Relaxed structures from a DFT study of interstitial Fe in CdS (P63mc)

They can include metastable forms and reference structures, such as a clean host or a free molecule. Learned potentials proposed many of the starting structures, and made any amorphous part.

A periodic cell (Cd24FeS24, charge +2, atomic moments summing to 3.7 μB), relaxed in r2SCAN+rVV10:
49
Lattice="8.2872 0 -6.7361 -4.1436 7.1769 -6.7361 4.1436 7.1769 6.7361" pbc="T T T"
Fe 4.164 7.198 -11.315
S 4.142 4.78 -7.499
S 2.081 8.392 -7.498
S 6.241 8.376 -7.503
Cd 2.075 5.993 -6.722
Cd 6.217 5.978 -6.724
Cd 4.167 9.574 -6.721
S 6.361 13.248 -4.254
S 8.31 2.27 -4.25
S 4.105 2.458 -4.236
S 6.226 5.944 -4.206
S 2.046 6.045 -4.205
S -2.174 6.072 -4.247
S 8.311 9.512 -4.234
S 0.097 9.625 -4.235
S 4.23 9.61 -4.204
Cd 2.044 1.249 -3.417
Cd 0.088 4.759 -3.354
Cd 4.111 4.841 -3.375
Cd 8.313 4.871 -3.357
Cd 6.246 8.331 -3.371
Cd 2.155 8.428 -3.37
Cd 4.094 11.948 -3.351
Cd 6.032 1.328 -3.215
Cd -1.842 8.508 -3.22
Cd 8.306 11.749 -3.217
S 2.089 1.216 -0.877
S -0.014 4.814 -0.852
S 4.149 4.798 -0.856
S 8.285 4.758 -0.854
S 2.092 8.376 -0.853
S 6.225 8.373 -0.853
S 10.358 8.368 -0.873
S 0.026 11.954 -0.875
S 4.185 11.971 -0.85
Cd 0.001 2.411 -0.148
Cd 10.362 5.959 -0.149
Cd 2.103 13.166 -0.143
Cd 4.129 2.431 -0.021
Cd 2.086 5.99 -0.044
Cd 6.215 5.987 -0.048
Cd 8.289 9.532 -0.023
Cd 0.054 9.579 -0.02
Cd 4.16 9.562 -0.043
S 2.104 5.933 2.494
S 6.288 6.042 2.489
S 4.109 9.608 2.494
Cd 4.226 4.839 3.321
Cd 2.099 8.322 3.324

A periodic cell (Cd24FeS24, charge +4, atomic moments summing to 3.8 μB), relaxed in r2SCAN+rVV10:
49
Lattice="8.2872 0 -6.7361 -4.1436 7.1769 -6.7361 4.1436 7.1769 6.7361" pbc="T T T"
Fe 4.554 7.436 -12.009
Cd 4.256 4.724 -10.018
S 1.926 8.404 -7.592
S 4.171 4.747 -7.535
S 6.131 8.414 -7.487
Cd 8.008 2.715 -6.949
Cd 3.994 9.569 -6.757
Cd 6.155 6.035 -6.681
Cd 2.19 6.066 -6.729
Cd 8.252 9.552 -6.698
S 6.756 13.47 -4.497
S 8.402 2.323 -4.297
S -2.076 6.164 -4.308
S 6.232 5.944 -4.176
S 2.163 6.096 -4.218
S 0.157 9.623 -4.24
S 4.273 9.597 -4.246
S 8.302 9.591 -4.189
S 4.035 2.407 -4.116
Cd 0.155 4.885 -3.414
Cd 8.357 4.898 -3.372
Cd 4.103 11.909 -3.401
Cd 6.148 1.329 -3.342
Cd 4.15 4.81 -3.314
Cd 6.284 8.341 -3.34
Cd 2.215 8.457 -3.323
Cd 1.971 1.229 -3.231
Cd -1.768 8.579 -3.152
S 8.211 4.757 -0.869
S -0.017 5.028 -0.903
S 0.001 11.913 -0.889
S 4.368 11.903 -0.902
S 4.056 4.687 -0.795
S 6.168 8.296 -0.825
S 2.069 8.444 -0.811
S 10.241 8.417 -0.826
S 1.71 1.031 -0.558
Cd 10.3 5.946 -0.259
Cd 2.221 12.825 -0.216
Cd 3.913 2.287 0.009
Cd 6.122 5.914 -0.004
Cd 2.127 6.071 0.02
Cd 4.175 9.53 0.054
Cd 8.148 9.546 0.083
S 2.148 6.01 2.55
S 6.319 6.077 2.544
S 4.121 9.669 2.588
Cd 4.252 4.831 3.309
Cd 2.076 8.4 3.369

A periodic cell (Cd24FeS24, atomic moments summing to 2.2 μB), relaxed in r2SCAN+rVV10:
49
Lattice="8.2872 0 -6.7361 -4.1436 7.1769 -6.7361 4.1436 7.1769 6.7361" pbc="T T T"
Fe 4.239 7.19 -11.052
Cd 2.038 8.405 -9.954
Cd 4.182 4.758 -9.932
Cd 6.302 8.414 -9.918
S 2.038 8.384 -7.454
S 4.113 4.745 -7.435
S 6.253 8.371 -7.423
Cd 2.033 5.974 -6.689
Cd 6.199 5.953 -6.685
Cd 4.143 9.554 -6.695
S -2.073 6.012 -4.374
S 8.285 2.348 -4.33
S 6.287 13.21 -4.343
S 4.186 2.395 -4.203
S 2.044 5.995 -4.162
S 6.224 5.969 -4.16
S -0.012 9.558 -4.212
S 4.171 9.601 -4.168
S 8.296 9.626 -4.187
Cd 8.302 4.741 -3.394
Cd -0.044 4.786 -3.392
Cd 4.124 4.786 -3.384
Cd 2.085 8.408 -3.386
Cd 6.249 8.376 -3.39
Cd 4.218 12.019 -3.418
S 2.062 1.217 -0.978
S 10.327 8.349 -0.963
S -0.006 11.935 -0.977
S 8.282 4.733 -0.871
S -0.057 4.769 -0.871
S 2.055 8.37 -0.85
S 6.214 8.363 -0.854
S 4.149 11.982 -0.893
S 4.12 4.77 -0.847
Cd 2.033 13.181 -0.173
Cd -0.03 2.341 -0.131
Cd 2.029 5.962 -0.078
Cd 6.213 5.958 -0.079
Cd 10.371 5.963 -0.142
Cd 4.137 9.582 -0.087
Cd 4.063 2.386 -0.002
Cd 8.306 9.494 0.007
Cd 0.042 9.627 0.024
S 2.054 5.953 2.46
S 6.268 5.985 2.457
S 4.133 9.595 2.451
Cd 4.175 4.804 3.23
Cd 2.077 8.354 3.246
Cd 6.212 8.393 3.232

A periodic cell (Cd24FeS24, charge +1, atomic moments summing to 2.9 μB), relaxed in r2SCAN+rVV10:
49
Lattice="8.2872 0 -6.7361 -4.1436 7.1769 -6.7361 4.1436 7.1769 6.7361" pbc="T T T"
Fe 3.984 7.347 -11.196
S 4.148 4.767 -7.501
S 2.078 8.394 -7.47
S 6.253 8.366 -7.501
Cd 2.077 5.981 -6.718
Cd 6.228 5.964 -6.715
Cd 4.181 9.582 -6.725
S 8.43 2.4 -4.264
S -2.203 6.085 -4.26
S 6.329 13.104 -4.26
S 4.158 2.427 -4.22
S 2.03 6.012 -4.193
S 6.198 5.973 -4.19
S 8.336 9.509 -4.234
S 0.11 9.599 -4.223
S 4.222 9.626 -4.199
Cd 2.059 1.259 -3.434
Cd -0.055 4.833 -3.393
Cd 4.099 4.815 -3.377
Cd 8.287 4.859 -3.365
Cd 2.173 8.403 -3.383
Cd 6.253 8.368 -3.377
Cd 4.12 12.002 -3.372
Cd 6.107 1.285 -3.207
Cd -1.87 8.48 -3.241
Cd 8.319 11.783 -3.245
S 2.099 1.197 -0.903
S -0.023 4.781 -0.868
S 4.147 4.789 -0.851
S 8.307 4.773 -0.853
S 2.099 8.362 -0.857
S 10.362 8.358 -0.903
S 0.043 11.946 -0.906
S 4.178 11.972 -0.858
S 6.233 8.378 -0.85
Cd 0.011 2.369 -0.112
Cd 2.062 5.969 -0.052
Cd 6.225 5.98 -0.059
Cd 10.405 5.961 -0.105
Cd 2.096 13.161 -0.092
Cd 4.112 2.416 -0.007
Cd 8.313 9.524 -0.012
Cd 0.059 9.583 -0.02
Cd 4.16 9.567 -0.043
S 2.093 5.939 2.485
S 6.262 6.046 2.477
S 4.131 9.632 2.49
Cd 4.21 4.821 3.297
Cd 2.13 8.325 3.302

A periodic cell (Cd24FeS24, charge +3, atomic moments summing to 4.5 μB), relaxed in r2SCAN+rVV10:
49
Lattice="8.2872 0 -6.7361 -4.1436 7.1769 -6.7361 4.1436 7.1769 6.7361" pbc="T T T"
Fe 4.166 7.203 -11.664
S 4.16 4.761 -7.514
S 2.058 8.38 -7.515
S 6.244 8.401 -7.518
Cd 2.116 5.996 -6.724
Cd 6.191 6.013 -6.728
Cd 4.147 9.54 -6.728
S 8.312 2.198 -4.279
S -2.237 6.114 -4.284
S 6.433 13.285 -4.289
S 4.082 2.457 -4.208
S 6.204 5.94 -4.216
S 2.053 6.061 -4.213
S 8.321 9.49 -4.207
S 0.115 9.639 -4.214
S 4.245 9.594 -4.217
Cd 2.036 1.248 -3.366
Cd 0.127 4.758 -3.364
Cd 4.101 4.842 -3.356
Cd 8.293 4.916 -3.364
Cd 6.245 8.32 -3.353
Cd 2.169 8.431 -3.355
Cd 4.072 11.911 -3.362
Cd 6.031 1.334 -3.226
Cd -1.829 8.514 -3.23
Cd 8.311 11.741 -3.229
S 8.218 4.724 -0.869
S -0.013 4.899 -0.868
S 4.254 11.932 -0.866
S 2.048 1.202 -0.801
S 4.127 4.787 -0.841
S 2.096 8.398 -0.839
S 6.239 8.357 -0.837
S 10.388 8.35 -0.799
S 0.027 11.986 -0.809
Cd -0.01 2.528 -0.199
Cd 10.276 5.902 -0.204
Cd 2.194 13.113 -0.203
Cd 4.126 2.427 0.002
Cd 2.105 6.025 -0.014
Cd 6.176 5.983 -0.014
Cd 4.178 9.532 -0.012
Cd 8.283 9.529 0.007
Cd 0.056 9.577 0.007
S 2.113 5.929 2.528
S 6.287 6.05 2.527
S 4.103 9.602 2.53
Cd 4.23 4.838 3.364
Cd 2.102 8.315 3.371

A periodic cell (Cd24FeS24, charge +3, atomic moments summing to 4.5 μB), relaxed in r2SCAN+rVV10:
49
Lattice="8.2872 0 -6.7361 -4.1436 7.1769 -6.7361 4.1436 7.1769 6.7361" pbc="T T T"
Cd 2.066 8.326 -10.08
S 4.065 4.681 -7.69
S 2.015 8.294 -7.549
S 6.206 8.344 -7.549
Cd 6.168 5.749 -6.969
Cd 3.978 9.667 -7.019
Cd 8.263 2.33 -6.76
Cd 2.046 5.896 -6.763
Cd 4.241 2.428 -6.557
Fe 6.22 8.355 -5.286
S 6.211 6.256 -4.317
S 4.4 9.448 -4.333
S 8.075 9.417 -4.344
S 6.204 13.142 -4.253
S 8.246 2.407 -4.194
S -2.058 5.918 -4.212
S 2.093 5.956 -4.245
S 0.064 9.594 -4.203
S 4.185 2.456 -4.071
Cd -2.056 8.365 -3.698
Cd 8.308 4.821 -3.484
Cd 2.123 8.332 -3.495
Cd 8.258 11.953 -3.491
Cd 2.081 1.204 -3.36
Cd 4.15 4.854 -3.353
Cd 10.33 8.332 -3.359
Cd 4.194 11.954 -3.369
Cd 0.039 4.791 -3.337
Cd 6.256 8.479 -2.627
S 2.166 8.332 -0.954
S 4.169 4.789 -0.85
S 8.239 4.859 -0.945
S 10.301 8.384 -0.855
S 4.133 11.889 -0.866
S 2.061 1.18 -0.817
S 0.049 4.747 -0.809
S -0.033 12.016 -0.825
S 6.204 8.359 -0.282
Cd 0.175 9.628 -0.308
Cd 4.111 2.399 -0.032
Cd 2.107 5.975 -0.03
Cd 10.303 6.003 -0.035
Cd 2.103 13.146 -0.042
Cd 6.19 5.846 0.151
Cd 4.03 9.616 0.162
S 2.078 5.999 2.488
S 6.249 5.939 2.642
S 4.087 9.568 2.651
Cd 4.127 4.81 3.378

A periodic cell (Cd24FeS24, charge +3, atomic moments summing to 4.5 μB), relaxed in r2SCAN+rVV10:
49
Lattice="8.2872 0 -6.7361 -4.1436 7.1769 -6.7361 4.1436 7.1769 6.7361" pbc="T T T"
Fe 2.19 5.893 -8.527
S 2.078 8.091 -7.671
S 3.994 4.875 -7.647
S 6.264 8.317 -7.599
Cd 4.188 9.453 -6.806
Cd 6.183 6.001 -6.672
Cd 8.289 9.499 -6.659
Cd 1.339 6.315 -5.904
S 4.127 2.42 -4.281
S -1.845 5.954 -4.313
S 0.122 9.483 -4.252
S 4.179 9.471 -4.271
S 6.256 5.955 -4.173
S 8.408 2.348 -4.137
S 8.348 9.482 -4.139
S 6.343 13.101 -4.079
S 2.095 5.995 -3.69
Cd 4.075 11.868 -3.697
Cd 6.23 1.327 -3.621
Cd 8.632 11.839 -3.491
Cd 2.104 1.204 -3.373
Cd 8.33 4.763 -3.359
Cd -1.941 8.316 -3.381
Cd 6.247 8.335 -3.357
Cd 0.035 11.871 -3.412
Cd 4.269 4.737 -3.316
Cd -0.005 4.664 -3.098
Cd 2.152 8.492 -3.143
S 4.38 12.024 -0.968
S 2.127 1.152 -0.849
S 8.258 4.694 -0.79
S 4.165 4.751 -0.8
S 6.225 8.355 -0.843
S 10.398 8.365 -0.783
S 0.039 11.859 -0.846
S 2.142 8.407 -0.663
S -0.051 4.738 -0.627
Cd 10.373 5.919 -0.278
Cd 8.279 9.54 -0.082
Cd 2.046 13.127 -0.111
Cd 4.138 2.397 -0.027
Cd 2.083 5.958 0.036
Cd 6.212 5.976 0
Cd 0.072 2.321 0.069
Cd 4.239 9.565 0.067
S 6.207 5.999 2.538
S 2.124 5.928 2.58
S 4.19 9.589 2.569
Cd 2.171 8.305 3.385

A periodic cell (Cd24FeS24, charge +1, atomic moments summing to 2.9 μB), relaxed in r2SCAN+rVV10:
49
Lattice="8.2872 0 -6.7361 -4.1436 7.1769 -6.7361 4.1436 7.1769 6.7361" pbc="T T T"
Cd 4.115 4.818 -10.116
Cd 2.02 8.347 -10.04
S 4.117 4.766 -7.595
S 6.217 8.291 -7.51
S 2.09 8.35 -7.524
Cd 8.25 9.579 -6.786
Cd 6.206 5.885 -6.737
Cd 2.069 5.955 -6.727
Cd 0.042 9.541 -6.699
Cd 4.17 9.565 -6.739
Cd 8.456 2.246 -6.347
S -2.147 6.051 -4.261
S 8.174 9.624 -4.253
S 4.164 2.384 -4.235
S 2.12 6.012 -4.189
S 6.197 5.97 -4.211
S -0.01 9.592 -4.176
S 4.118 9.589 -4.199
S 6.208 13.195 -4.249
S 8.284 2.406 -3.932
Cd -0.03 4.956 -3.571
Cd 10.165 8.287 -3.64
Cd 2.136 1.181 -3.353
Cd 4.159 4.745 -3.358
Cd 2.062 8.408 -3.363
Cd 6.159 8.354 -3.395
Cd 4.164 11.98 -3.394
Cd 8.25 4.852 -3.298
Cd -2.018 8.378 -3.28
Fe -0.596 2.629 -2.272
S -0.083 4.556 -0.883
S 6.267 8.329 -0.859
S 10.483 8.478 -0.866
S -0.014 11.964 -0.875
S 2.108 1.179 -0.81
S 4.15 4.742 -0.832
S 8.313 4.807 -0.783
S 2.009 8.287 -0.819
S 4.155 11.924 -0.844
Cd 4.135 9.484 -0.217
Cd 2.01 5.846 -0.115
Cd 2.075 13.11 -0.063
Cd 6.206 5.955 0.013
Cd 10.392 6.029 -0.044
Cd 8.318 9.566 -0.031
S 2.029 5.912 2.438
S 4.236 9.562 2.402
S 6.221 5.989 2.543
Cd 4.14 4.822 3.334

A periodic cell (Cd24FeS24, charge +1, atomic moments summing to 2.9 μB), relaxed in r2SCAN+rVV10:
49
Lattice="8.2872 0 -6.7361 -4.1436 7.1769 -6.7361 4.1436 7.1769 6.7361" pbc="T T T"
Cd 4.169 4.802 -10.113
S 4.087 4.761 -7.573
S 2.08 8.33 -7.559
S 6.174 8.381 -7.597
Cd -0.05 9.411 -6.87
Cd 6.132 5.996 -6.779
Cd 8.238 2.346 -6.741
Cd 2.027 5.935 -6.735
Cd -2.042 5.985 -6.666
Cd 8.217 9.506 -6.677
Cd 4.124 9.588 -6.747
S -0.066 9.811 -4.282
S 4.166 2.427 -4.22
S 8.275 2.398 -4.222
S 6.283 6.009 -4.244
S -2.067 6.064 -4.159
S 2.02 6.062 -4.183
S 4.163 9.596 -4.218
S 8.302 9.565 -4.164
S 6.232 13.182 -4.167
Cd 4.15 4.861 -3.604
Cd -0.037 4.753 -3.472
Cd 2.008 8.52 -3.507
Cd 2.102 1.229 -3.423
Cd 6.221 1.214 -3.357
Cd 8.324 4.768 -3.394
Cd 6.216 8.379 -3.37
Cd -2.044 8.466 -3.386
Cd 4.2 11.964 -3.336
Cd 0.162 12.13 -2.987
S 4.22 4.728 -0.964
S 1.988 8.454 -0.958
S 1.99 1.143 -0.889
S -0.178 4.696 -0.936
S 8.274 4.783 -0.866
S 10.324 8.337 -0.871
S 6.193 8.352 -0.842
S 4.103 11.923 -0.813
S -0.025 11.952 -0.575
Cd 1.818 6.053 -0.423
Cd 4.104 9.508 -0.053
Cd 6.242 5.989 0.012
Cd 8.271 9.546 -0.031
Cd 10.277 5.998 0.051
Fe 3.454 4.757 1.105
S 4.156 9.543 2.473
S 2.182 5.93 2.559
S 6.269 5.984 2.558
Cd 2.101 8.385 3.338

A periodic cell (Cd24FeS24, atomic moments summing to 2 μB), relaxed in r2SCAN+rVV10:
49
Lattice="8.2872 0 -6.7361 -4.1436 7.1769 -6.7361 4.1436 7.1769 6.7361" pbc="T T T"
Cd 4.122 4.859 -10.114
Cd 2.133 8.465 -9.989
Fe 4.285 10.16 -9.097
S 4.108 4.724 -7.58
S 6.133 8.434 -7.558
S 2.014 8.275 -7.447
Cd 6.139 6.019 -6.846
Cd 2.042 5.872 -6.681
Cd -2.092 5.972 -6.696
Cd -0.06 9.526 -6.74
Cd 8.23 9.573 -6.734
Cd 6.193 13.076 -6.708
Cd 4.026 9.465 -6.449
S 8.32 2.267 -4.439
S 6.127 6.129 -4.309
S 4.186 2.371 -4.208
S -2.048 6.006 -4.168
S 2.118 5.975 -4.155
S 0.057 9.595 -4.213
S 8.297 9.64 -4.203
S 6.203 13.242 -4.178
S 4.155 9.62 -4.001
Cd 8.299 5.055 -3.766
Cd 0.024 4.805 -3.382
Cd 4.208 4.752 -3.403
Cd -2.006 8.421 -3.39
Cd 2.067 8.358 -3.336
Cd 6.275 8.44 -3.306
Cd 4.159 12.062 -3.319
S 2.059 1.148 -0.899
S 8.313 4.635 -0.87
S 4.147 4.72 -0.876
S 10.311 8.277 -0.897
S -0.035 4.808 -0.837
S 6.226 8.296 -0.786
S 2.022 8.382 -0.815
S 4.103 11.923 -0.792
S 0.002 11.96 -0.831
Cd -0.046 2.362 -0.261
Cd 6.24 5.861 -0.058
Cd 2.102 5.966 -0.111
Cd 4.137 9.511 -0.022
Cd 8.306 9.514 0.003
S 2.207 6.102 2.412
S 6.224 5.96 2.484
S 4.195 9.604 2.521
Cd 6.25 8.347 3.293
Cd 2.095 8.453 3.309
Cd 4.149 4.796 3.376

A periodic cell (Cd24FeS24, atomic moments summing to 2 μB), relaxed in r2SCAN+rVV10:
49
Lattice="8.2872 0 -6.7361 -4.1436 7.1769 -6.7361 4.1436 7.1769 6.7361" pbc="T T T"
Cd 4.2 4.917 -10.148
Cd 6.213 8.514 -9.844
S 4.129 4.808 -7.61
S 2.074 8.361 -7.561
S 6.207 8.329 -7.389
Cd 6.207 5.892 -6.684
Cd 2.05 5.976 -6.732
Cd -0.016 9.491 -6.713
Cd 8.319 9.506 -6.669
Cd 4.11 9.574 -6.723
Cd 8.299 2.314 -6.645
Fe -2.028 7.799 -5.745
S 4.178 2.45 -4.264
S -2.028 6.138 -4.26
S 2.1 5.998 -4.202
S 6.206 6.021 -4.157
S 0.016 9.577 -4.15
S 4.152 9.564 -4.196
S 8.325 9.66 -4.151
S 6.244 13.23 -4.228
S 8.279 2.473 -4.09
Cd 4.204 11.972 -3.476
Cd 6.203 1.245 -3.35
Cd -0.002 4.886 -3.357
Cd 2.085 8.382 -3.356
Cd 6.253 8.427 -3.373
Cd 4.147 4.801 -3.328
Cd 8.287 4.871 -3.318
S 2.044 1.279 -1.09
S -0.114 11.827 -0.913
S 4.257 11.833 -0.949
S -0.04 4.713 -0.826
S 4.133 4.728 -0.799
S 8.312 4.788 -0.79
S 2.06 8.305 -0.825
S 6.238 8.326 -0.832
S 10.359 8.391 -0.846
Cd 2.074 12.882 -0.386
Cd 8.288 9.595 -0.068
Cd 2.031 5.902 -0.017
Cd 6.202 5.931 -0.022
Cd 10.391 6.018 -0.016
Cd 4.141 9.484 -0.043
S 2.055 6.042 2.519
S 6.222 5.978 2.524
S 4.118 9.675 2.483
Cd 6.211 8.426 3.081
Cd 4.11 4.81 3.292
Cd 2.111 8.425 3.365

A periodic cell (Cd48FeS48, charge +2, atomic moments summing to 3.7 μB), relaxed in r2SCAN+rVV10:
97
Lattice="0 0 13.4722 12.4308 7.1769 0 0 14.3539 0" pbc="T T T"
Fe 0.001 14.352 2.172
S 0.001 2.25 2.515
S 2.094 5.911 2.522
S 6.259 6.028 2.523
S 0 9.467 2.494
S 4.075 9.584 2.523
S 8.2 9.617 2.494
S 10.339 13.088 2.523
S 1.951 13.226 2.515
S 6.168 13.207 2.522
S 4.224 16.79 2.494
S 8.351 16.755 2.523
S 10.481 20.402 2.516
Cd 0.002 4.842 3.392
Cd 4.212 4.814 3.377
Cd 2.068 8.291 3.376
Cd 6.148 8.414 3.377
Cd 4.196 11.931 3.392
Cd 8.216 11.996 3.377
Cd 10.363 15.469 3.377
Cd 6.276 15.59 3.377
Cd 8.234 19.105 3.388
Cd 10.133 8.504 3.549
Cd 2.299 15.679 3.548
Cd 0.002 11.698 3.55
S 4.152 4.778 5.894
S 2.062 8.351 5.894
S 6.199 8.377 5.896
S 12.426 11.934 5.894
S 4.12 11.966 5.894
S 8.266 11.956 5.895
S 10.358 15.527 5.895
S 6.219 15.553 5.895
S 8.299 19.14 5.893
S 10.338 8.375 6.009
S 2.084 15.553 6.001
S 12.427 19.111 6.01
Cd 2.077 5.961 6.72
Cd 6.213 5.986 6.72
Cd 4.123 9.56 6.721
Cd 10.343 13.137 6.722
Cd 6.205 13.165 6.722
Cd 8.295 16.734 6.721
Cd 8.23 9.589 6.778
Cd 12.428 9.58 6.794
Cd 2.084 13.144 6.795
Cd 12.425 16.678 6.777
Cd 4.188 16.765 6.773
Cd 10.336 20.317 6.798
S 2.074 5.964 9.243
S 6.221 5.981 9.243
S 4.132 9.565 9.244
S 10.355 13.141 9.244
S 6.207 13.158 9.244
S 8.295 16.741 9.243
S -0.001 9.539 9.289
S 8.265 9.574 9.29
S 12.43 9.573 9.311
S 2.079 13.147 9.311
S 4.162 16.75 9.286
S 10.35 20.323 9.314
Cd -0.001 4.807 10.091
Cd 4.153 4.798 10.076
Cd 2.084 8.347 10.079
Cd 6.19 8.365 10.078
Cd 10.337 8.379 10.079
Cd 0 11.931 10.079
Cd 4.166 11.941 10.091
Cd 8.276 11.975 10.079
Cd 6.237 15.541 10.077
Cd 10.345 15.524 10.078
Cd 2.089 15.555 10.079
Cd 8.262 19.117 10.091
S 4.147 4.789 12.615
S 2.073 8.354 12.616
S 6.196 8.369 12.616
S 10.34 8.376 12.632
S 4.171 11.937 12.636
S 8.274 11.968 12.616
S 12.427 11.995 12.636
S 6.223 15.545 12.615
S 10.347 15.532 12.615
S 2.082 15.555 12.633
S 8.25 19.114 12.636
S 12.428 19.115 12.632
Cd 12.426 9.604 13.321
Cd 2.102 13.134 13.32
Cd 10.324 20.309 13.32
Cd 8.256 9.579 13.411
Cd 12.426 16.709 13.411
Cd 4.165 16.755 13.415
Cd 2.091 5.976 13.452
Cd 6.197 5.992 13.452
Cd 4.129 9.544 13.453
Cd 6.223 13.17 13.451
Cd 10.333 13.156 13.453
Cd 8.289 16.72 13.452

A periodic cell (Cd48FeS48, charge +1, atomic moments summing to 2.9 μB), relaxed in r2SCAN+rVV10:
97
Lattice="0 0 13.4722 12.4308 7.1769 0 0 14.3539 0" pbc="T T T"
Fe 12.225 7.342 2.286
S 0.133 2.395 2.489
S 2.092 5.94 2.529
S 6.246 6.03 2.528
S 0.029 9.475 2.507
S 4.112 9.62 2.532
S 8.257 9.596 2.517
S 10.336 13.125 2.528
S 6.166 13.177 2.532
S 1.92 13.257 2.497
S 4.247 16.782 2.505
S 8.341 16.772 2.53
S 10.457 20.249 2.488
Cd 4.073 12.013 3.345
Cd 4.195 4.81 3.372
Cd 8.259 4.789 3.38
Cd 2.108 8.323 3.374
Cd 6.175 8.421 3.372
Cd 8.233 11.986 3.374
Cd 12.423 12.024 3.389
Cd 10.367 15.511 3.373
Cd 6.288 15.561 3.374
Cd 10.213 8.466 3.539
Cd 0.019 11.751 3.501
Cd 2.271 15.659 3.506
S 0.005 4.783 5.902
S 4.16 4.793 5.9
S 8.299 4.791 5.896
S 2.077 8.364 5.901
S 6.205 8.385 5.899
S 4.132 11.974 5.872
S 8.277 11.971 5.9
S 10.364 15.54 5.9
S 6.23 15.558 5.9
S 10.337 8.39 6.017
S 0.009 11.942 5.982
S 2.098 15.562 5.986
Cd 2.088 5.977 6.739
Cd 6.226 5.997 6.736
Cd 4.135 9.583 6.729
Cd 6.203 13.167 6.729
Cd 10.353 13.15 6.739
Cd 8.303 16.746 6.736
Cd 0.011 2.414 6.771
Cd 4.196 2.422 6.768
Cd 0.005 9.519 6.767
Cd 8.233 9.604 6.777
Cd 2.094 13.151 6.77
Cd 10.352 20.321 6.771
S 0.007 2.399 9.295
S 2.081 5.974 9.267
S 6.228 5.988 9.266
S 0.007 9.543 9.287
S 4.144 9.574 9.261
S 8.27 9.582 9.296
S 10.361 13.149 9.269
S 2.086 13.153 9.291
S 6.215 13.159 9.261
S 8.3 16.745 9.266
S 4.171 16.759 9.288
S 10.361 20.326 9.295
Cd 0.006 4.8 10.104
Cd 4.158 4.799 10.1
Cd 2.09 8.363 10.098
Cd 6.204 8.373 10.105
Cd 10.348 8.379 10.064
Cd 0.011 11.941 10.066
Cd 4.161 11.955 10.105
Cd 8.284 11.975 10.106
Cd 6.235 15.544 10.098
Cd 10.357 15.537 10.101
Cd 2.095 15.557 10.066
Cd 8.28 19.128 10.103
S 0.003 4.788 12.643
S 4.157 4.789 12.636
S 2.081 8.356 12.633
S 6.21 8.374 12.641
S 10.344 8.372 12.608
S 0.022 11.935 12.609
S 4.163 11.95 12.646
S 8.284 11.963 12.642
S 2.099 15.546 12.609
S 6.231 15.549 12.633
S 10.361 15.537 12.636
S 8.283 19.129 12.643
Cd 0.008 2.381 13.362
Cd 0.007 9.548 13.437
Cd 8.282 9.569 13.442
Cd 2.09 13.149 13.385
Cd 4.159 16.75 13.435
Cd 10.374 20.315 13.364
Cd 2.084 5.971 13.46
Cd 6.219 5.986 13.461
Cd 4.139 9.558 13.466
Cd 6.224 13.166 13.466
Cd 10.356 13.151 13.46
Cd 8.298 16.735 13.462

A periodic cell (Cd48FeS48, charge +3, atomic moments summing to 4.5 μB), relaxed in r2SCAN+rVV10:
97
Lattice="0 0 13.4722 12.4308 7.1769 0 0 14.3539 0" pbc="T T T"
Cd 10.257 13.219 0.043
Cd 12.336 16.807 0.037
Cd 0.004 2.268 0.06
Cd 4.248 9.636 0.064
S 6.293 6.024 2.525
S 10.378 5.996 2.502
S 8.313 9.576 2.487
S 6.223 13.149 2.49
S 2.096 13.151 2.49
S 4.156 16.671 2.533
S 8.275 16.764 2.495
S 0.022 2.323 2.599
S 4.216 9.603 2.607
S 10.281 13.226 2.589
S 12.351 16.8 2.579
S 2.122 5.969 2.754
Cd 2.055 8.556 3.128
Cd 12.281 11.9 3.071
Cd 4.402 4.647 3.28
Cd 6.287 8.393 3.394
Cd 10.322 8.352 3.381
Cd 8.238 11.928 3.365
Cd 0.022 12.04 3.361
Cd 4.161 12.02 3.384
Cd 2.104 15.494 3.407
Cd 6.263 15.512 3.353
Cd 10.297 15.608 3.426
Cd 8.349 19.133 3.352
Fe 2.14 5.95 5.052
S 2.072 1.205 5.925
S 8.253 4.794 5.886
S 0.199 4.918 5.861
S 3.963 4.896 5.861
S 2.056 8.135 5.883
S 6.215 8.372 5.914
S 10.383 8.431 5.913
S 4.108 11.923 5.916
S 8.261 11.941 5.898
S 0.011 11.996 5.894
S 6.196 15.582 5.886
S 10.362 15.562 5.946
Cd 4.125 2.402 6.725
Cd 6.208 6.001 6.74
Cd 10.33 6.012 6.704
Cd 6.176 13.174 6.714
Cd 10.262 13.17 6.695
Cd 12.378 16.837 6.728
Cd 0.03 2.389 6.772
Cd 4.167 9.546 6.757
Cd 8.287 9.559 6.78
Cd 2.079 13.166 6.785
Cd 8.258 16.769 6.753
Cd 1.207 6.445 7.691
S 4.16 2.415 9.246
S 0.1 9.496 9.249
S 10.503 13.137 9.229
S 6.267 13.164 9.239
S 10.394 20.314 9.233
S 0.025 2.434 9.291
S 6.217 5.978 9.256
S 4.136 9.547 9.279
S 8.318 9.57 9.294
S 2.102 13.152 9.297
S 8.323 16.739 9.271
S 2.044 6.01 9.883
Cd 8.353 11.988 10.046
Cd 10.392 8.341 10.076
Cd 6.237 8.379 10.099
Cd 0.022 11.934 10.071
Cd 4.205 11.965 10.068
Cd 10.395 15.545 10.069
Cd 2.098 15.552 10.092
Cd 6.235 15.552 10.073
Cd 8.317 19.142 10.069
Cd 4.262 4.727 10.203
Cd 2.142 8.536 10.422
Cd 12.334 11.843 10.439
S 6.225 8.379 12.63
S 10.368 8.366 12.612
S 0.002 11.966 12.605
S 4.157 11.96 12.606
S 8.296 11.968 12.585
S 2.08 15.547 12.624
S 6.225 15.546 12.605
S 10.361 15.554 12.603
S 8.304 19.135 12.603
S 4.191 4.765 12.748
S 2.08 8.442 12.931
S 12.383 11.93 12.949
Cd 2.099 5.976 13.318
Cd 10.36 5.98 13.432
Cd 8.308 9.581 13.415
Cd 2.083 13.145 13.419
Cd 6.223 13.157 13.416
Cd 8.283 16.749 13.426
Cd 6.29 6.007 13.463
Cd 4.158 16.684 13.466
